NbB4 (P63/mmc)

This crystal was derived from WB4 (P63/mmc) by replacing W by Nb.

Structure relaxed by r2SCAN in our DFT code. Relaxed separately: the hybrid HSE06 (our DFT code) and PBEsol (our DFT code).

Computing times, on virtual CPUs of a shared AMD EPYC server
Method | k-points | One run
r2SCAN (our DFT code) | 12×12×3 | 22 s on 1 CPU
PBEsol (our DFT code) | 12×12×3 | 13 s on 1 CPU
SCAN (GPAW) | 12×12×3 | not given
TM (VASP) | 12×12×3 | not given
HSE06 (our DFT code) | 11×11×3 | 52 s on 2 CPUs
HISS+SOC (our DFT code) | 11×11×3 | 2.2 min on 8 CPUs
PBEsol+DMFT (w2dynamics) | 20×20×4 | not given
One run is the wall time to compute the 10-atom cell from scratch, at fixed geometry with those k-points, plus any analysis of its bands, orbitals and charges, which differs between methods. DMFT's k-points and times are for primitive cells, which can have fewer atoms, and one run covers its bands and all the iterations of its loop.

The resistivity is only the part that phonons cause in a perfect, ordered crystal, by the Boltzmann equation with harmonic phonons and no thermal expansion. In tests, half of 74 compounds measured 1.1 to 2 times r2SCAN's value, or 1.2 to 2.1 times PBEsol's, in part from their defects. A quarter measured more, carbides often several times as much, and a few about a third less than was computed. The mean over directions is the inverse of the mean conductivity, and is near a polycrystal's value. HSE06 tends to make a metal's bands too wide and its moments too large, so a GGA is often nearer to measurement. The density of states is a broadened average over interpolated bands, and can be 20% or more from the value at the Fermi level itself.

The crystal is hexagonal (P63/mmc). Its primitive cell in POSCAR format:
NbB4
1.0
2.9803 0 0
-1.4901 2.581 0
0 0 11.4304
B Nb
8 2
Direct
0.3333 0.6667 0.0441
0.6667 0.3333 0.9559
0.6667 0.3333 0.5441
0.3333 0.6667 0.4559
0.3333 0.6667 0.6052
0.6667 0.3333 0.3948
0.6667 0.3333 0.1052
0.3333 0.6667 0.8948
0.3333 0.6667 0.25
0.6667 0.3333 0.75

Property | r2SCAN | HSE06 | PBEsol
Formation energy (eV/atom) | −0.229 | −0.241 | −0.245
Volume per atom (Å³) | 8.79 | 8.68 | 8.65
Resistivity from phonons at 300 K (mean over directions), in μΩ cm | 17.2 | n/a | 15.7
Bulk modulus (GPa) | n/a | 263 | 258
Density of states at E_F (states/eV per atom) | 0.27 | 0.20 | 0.30
Highest phonon at Γ (cm⁻¹) | n/a | 950 | 921

It has no band gap in r2SCAN. It has none in HSE06 or HISS+SOC either. Dynamical mean-field theory (PBEsol+DMFT in w2dynamics; U = 3 eV and J = 0.48 eV on Nb d) describes the paramagnet at 600 K. Such results depend on U and J. The paramagnet is a Fermi liquid. It has a mass enhancement of 1.1 and no large unscreened d moment.

At 0 K, r2SCAN finds no imaginary vibration in a supercell of 500 atoms.